Relaxed structures: MgNb2B6

In MgNb2B6, every Nb atom was replaced by Ti, V or Hf. Each began in the structure of MgNb2B6, and the atoms and the lattice relaxed within its symmetry.

MgNb2B6 (P6/mmm), relaxed in PBEsol (VASP):
{"group": "P6/mmm", "cell": {"a": 5.319, "c": 3.325}, "sites": [["B", "6k", 0, 0.3326, 0.5], ["Mg", "1a", 0, 0, 0], ["Nb", "2c", "1/3", "2/3", 0]]}

MgNb2B6 (P6/mmm), relaxed in TPSS (VASP):
{"group": "P6/mmm", "cell": {"a": 5.345, "c": 3.36}, "sites": [["B", "6k", 0, 0.3317, 0.5], ["Mg", "1a", 0, 0, 0], ["Nb", "2c", "1/3", "2/3", 0]]}

MgTi2B6 (P6/mmm), relaxed in PBEsol (VASP):
{"group": "P6/mmm", "cell": {"a": 5.264, "c": 3.247}, "sites": [["B", "6k", 0, 0.3363, 0.5], ["Mg", "1a", 0, 0, 0], ["Ti", "2c", "1/3", "2/3", 0]]}

MgTi2B6 (P6/mmm), relaxed in TPSS (VASP):
{"group": "P6/mmm", "cell": {"a": 5.275, "c": 3.264}, "sites": [["B", "6k", 0, 0.3361, 0.5], ["Mg", "1a", 0, 0, 0], ["Ti", "2c", "1/3", "2/3", 0]]}

MgV2B6 (P6/mmm), relaxed in PBEsol (VASP):
{"group": "P6/mmm", "cell": {"a": 5.188, "c": 3.118}, "sites": [["B", "6k", 0, 0.3361, 0.5], ["Mg", "1a", 0, 0, 0], ["V", "2c", "1/3", "2/3", 0]]}

MgV2B6 (P6/mmm), relaxed in TPSS (VASP):
{"group": "P6/mmm", "cell": {"a": 5.199, "c": 3.134}, "sites": [["B", "6k", 0, 0.3359, 0.5], ["Mg", "1a", 0, 0, 0], ["V", "2c", "1/3", "2/3", 0]]}

MgHf2B6 (P6/mmm), relaxed in PBEsol (VASP):
{"group": "P6/mmm", "cell": {"a": 5.395, "c": 3.444}, "sites": [["B", "6k", 0, 0.3341, 0.5], ["Hf", "2c", "1/3", "2/3", 0], ["Mg", "1a", 0, 0, 0]]}

MgHf2B6 (P6/mmm), relaxed in TPSS (VASP):
{"group": "P6/mmm", "cell": {"a": 5.41, "c": 3.46}, "sites": [["B", "6k", 0, 0.3338, 0.5], ["Hf", "2c", "1/3", "2/3", 0], ["Mg", "1a", 0, 0, 0]]}

MgHf2B6 (P6/mmm), held on the lattice of MgNb2B6, relaxed in r2SCAN (VASP):
{"group": "P6/mmm", "cell": {"a": 5.329, "c": 3.354}, "sites": [["B", "6k", 0, 0.3328, 0.5], ["Hf", "2c", "1/3", "2/3", 0], ["Mg", "1a", 0, 0, 0]]}

MgHf2B6 (P6/mmm), held on the lattice of MgNb2B6, relaxed in PBEsol (VASP):
{"group": "P6/mmm", "cell": {"a": 5.319, "c": 3.325}, "sites": [["B", "6k", 0, 0.3332, 0.5], ["Hf", "2c", "1/3", "2/3", 0], ["Mg", "1a", 0, 0, 0]]}

MgHf2B6 (P6/mmm), held on the lattice of MgNb2B6, relaxed in TPSS (VASP):
{"group": "P6/mmm", "cell": {"a": 5.345, "c": 3.36}, "sites": [["B", "6k", 0, 0.333, 0.5], ["Hf", "2c", "1/3", "2/3", 0], ["Mg", "1a", 0, 0, 0]]}
